Relaxed structures: In5GaP6

Biaxial strain was applied to In5GaP6 in the (0001) plane. Positive strain is tensile. The atoms and the rest of the lattice relaxed, so that the only stress is the imposed one.

In5GaP6 (P3m1), -2% biaxial strain in the (0001) plane, relaxed in r2SCAN (VASP):
{"group": "P3m1", "cell": {"a": 4.03, "c": 20.538}, "sites": [["Ga", "1a", 0, 0, 0.5012], ["In", "1a", 0, 0, 0.1708], ["In", "1a", 0, 0, 0.8315], ["In", "1c", "2/3", "1/3", 0.0012], ["In", "1c", "2/3", "1/3", 0.3406], ["In", "1c", "2/3", "1/3", 0.6619], ["P", "1a", 0, 0, 0.2947], ["P", "1a", 0, 0, 0.6163], ["P", "1a", 0, 0, 0.9554], ["P", "1c", "2/3", "1/3", 0.1251], ["P", "1c", "2/3", "1/3", 0.4654], ["P", "1c", "2/3", "1/3", 0.7858]]}

In5GaP6 (P3m1), -2% biaxial strain in the (0001) plane, relaxed in PBEsol (Quantum ESPRESSO):
{"group": "P3m1", "cell": {"a": 4.016, "c": 20.467}, "sites": [["Ga", "1a", 0, 0, 0.5008], ["In", "1a", 0, 0, 0.1709], ["In", "1a", 0, 0, 0.8316], ["In", "1c", "2/3", "1/3", 0.0013], ["In", "1c", "2/3", "1/3", 0.3407], ["In", "1c", "2/3", "1/3", 0.662], ["P", "1a", 0, 0, 0.2948], ["P", "1a", 0, 0, 0.6162], ["P", "1a", 0, 0, 0.9555], ["P", "1c", "2/3", "1/3", 0.1251], ["P", "1c", "2/3", "1/3", 0.4654], ["P", "1c", "2/3", "1/3", 0.7858]]}

In5GaP6 (P3m1), -1% biaxial strain in the (0001) plane, relaxed in r2SCAN (VASP):
{"group": "P3m1", "cell": {"a": 4.071, "c": 20.433}, "sites": [["Ga", "1a", 0, 0, 0.501], ["In", "1a", 0, 0, 0.1703], ["In", "1a", 0, 0, 0.8311], ["In", "1c", "2/3", "1/3", 0.0007], ["In", "1c", "2/3", "1/3", 0.34], ["In", "1c", "2/3", "1/3", 0.6616], ["P", "1a", 0, 0, 0.2951], ["P", "1a", 0, 0, 0.6169], ["P", "1a", 0, 0, 0.9559], ["P", "1c", "2/3", "1/3", 0.1255], ["P", "1c", "2/3", "1/3", 0.4656], ["P", "1c", "2/3", "1/3", 0.7864]]}

In5GaP6 (P3m1), -1% biaxial strain in the (0001) plane, relaxed in PBEsol (Quantum ESPRESSO):
{"group": "P3m1", "cell": {"a": 4.057, "c": 20.354}, "sites": [["Ga", "1a", 0, 0, 0.5006], ["In", "1a", 0, 0, 0.1704], ["In", "1a", 0, 0, 0.8312], ["In", "1c", "2/3", "1/3", 0.0008], ["In", "1c", "2/3", "1/3", 0.3401], ["In", "1c", "2/3", "1/3", 0.6616], ["P", "1a", 0, 0, 0.2951], ["P", "1a", 0, 0, 0.6168], ["P", "1a", 0, 0, 0.956], ["P", "1c", "2/3", "1/3", 0.1256], ["P", "1c", "2/3", "1/3", 0.4656], ["P", "1c", "2/3", "1/3", 0.7864]]}

In5GaP6 (P3m1), +1% biaxial strain in the (0001) plane, relaxed in r2SCAN (VASP):
{"group": "P3m1", "cell": {"a": 4.153, "c": 20.231}, "sites": [["Ga", "1a", 0, 0, 0.5006], ["In", "1a", 0, 0, 0.1692], ["In", "1a", 0, 0, 0.8304], ["In", "1c", "2/3", "1/3", 0.3387], ["In", "1c", "2/3", "1/3", 0.6609], ["In", "1c", "2/3", "1/3", 0.9998], ["P", "1a", 0, 0, 0.2957], ["P", "1a", 0, 0, 0.618], ["P", "1a", 0, 0, 0.9569], ["P", "1c", "2/3", "1/3", 0.1263], ["P", "1c", "2/3", "1/3", 0.4659], ["P", "1c", "2/3", "1/3", 0.7874]]}

In5GaP6 (P3m1), +1% biaxial strain in the (0001) plane, relaxed in PBEsol (Quantum ESPRESSO):
{"group": "P3m1", "cell": {"a": 4.139, "c": 20.135}, "sites": [["Ga", "1a", 0, 0, 0.5002], ["In", "1a", 0, 0, 0.1692], ["In", "1a", 0, 0, 0.8303], ["In", "1c", "2/3", "1/3", 0.3388], ["In", "1c", "2/3", "1/3", 0.6609], ["In", "1c", "2/3", "1/3", 0.9998], ["P", "1a", 0, 0, 0.2958], ["P", "1a", 0, 0, 0.618], ["P", "1a", 0, 0, 0.9569], ["P", "1c", "2/3", "1/3", 0.1264], ["P", "1c", "2/3", "1/3", 0.4661], ["P", "1c", "2/3", "1/3", 0.7875]]}

In5GaP6 (P3m1), +2% biaxial strain in the (0001) plane, relaxed in r2SCAN (VASP):
{"group": "P3m1", "cell": {"a": 4.194, "c": 20.135}, "sites": [["Ga", "1a", 0, 0, 0.5005], ["In", "1a", 0, 0, 0.1687], ["In", "1a", 0, 0, 0.8301], ["In", "1c", "2/3", "1/3", 0.3382], ["In", "1c", "2/3", "1/3", 0.6606], ["In", "1c", "2/3", "1/3", 0.9994], ["P", "1a", 0, 0, 0.296], ["P", "1a", 0, 0, 0.6186], ["P", "1a", 0, 0, 0.9573], ["P", "1c", "2/3", "1/3", 0.1267], ["P", "1c", "2/3", "1/3", 0.466], ["P", "1c", "2/3", "1/3", 0.7879]]}

In5GaP6 (P3m1), +2% biaxial strain in the (0001) plane, relaxed in PBEsol (Quantum ESPRESSO):
{"group": "P3m1", "cell": {"a": 4.18, "c": 20.032}, "sites": [["Ga", "1a", 0, 0, 0.5001], ["In", "1a", 0, 0, 0.1687], ["In", "1a", 0, 0, 0.83], ["In", "1c", "2/3", "1/3", 0.3382], ["In", "1c", "2/3", "1/3", 0.6605], ["In", "1c", "2/3", "1/3", 0.9994], ["P", "1a", 0, 0, 0.2961], ["P", "1a", 0, 0, 0.6186], ["P", "1a", 0, 0, 0.9574], ["P", "1c", "2/3", "1/3", 0.1268], ["P", "1c", "2/3", "1/3", 0.4663], ["P", "1c", "2/3", "1/3", 0.788]]}

In5GaP6 (P3m1), +2% biaxial strain in the (0001) plane, other dimensions held, relaxed in r2SCAN (VASP):
{"group": "P3m1", "cell": {"a": 4.194, "c": 20.33}, "sites": [["Ga", "1a", 0, 0, 0.5008], ["In", "1a", 0, 0, 0.169], ["In", "1a", 0, 0, 0.8303], ["In", "1c", "2/3", "1/3", 0.3385], ["In", "1c", "2/3", "1/3", 0.6609], ["In", "1c", "2/3", "1/3", 0.9996], ["P", "1a", 0, 0, 0.2957], ["P", "1a", 0, 0, 0.6184], ["P", "1a", 0, 0, 0.957], ["P", "1c", "2/3", "1/3", 0.1264], ["P", "1c", "2/3", "1/3", 0.4658], ["P", "1c", "2/3", "1/3", 0.7876]]}

In5GaP6 (P3m1), +2% biaxial strain in the (0001) plane, other dimensions held, relaxed in PBEsol (Quantum ESPRESSO):
{"group": "P3m1", "cell": {"a": 4.18, "c": 20.242}, "sites": [["Ga", "1a", 0, 0, 0.5004], ["In", "1a", 0, 0, 0.169], ["In", "1a", 0, 0, 0.8302], ["In", "1c", "2/3", "1/3", 0.3385], ["In", "1c", "2/3", "1/3", 0.6608], ["In", "1c", "2/3", "1/3", 0.9996], ["P", "1a", 0, 0, 0.2958], ["P", "1a", 0, 0, 0.6183], ["P", "1a", 0, 0, 0.9571], ["P", "1c", "2/3", "1/3", 0.1265], ["P", "1c", "2/3", "1/3", 0.466], ["P", "1c", "2/3", "1/3", 0.7877]]}
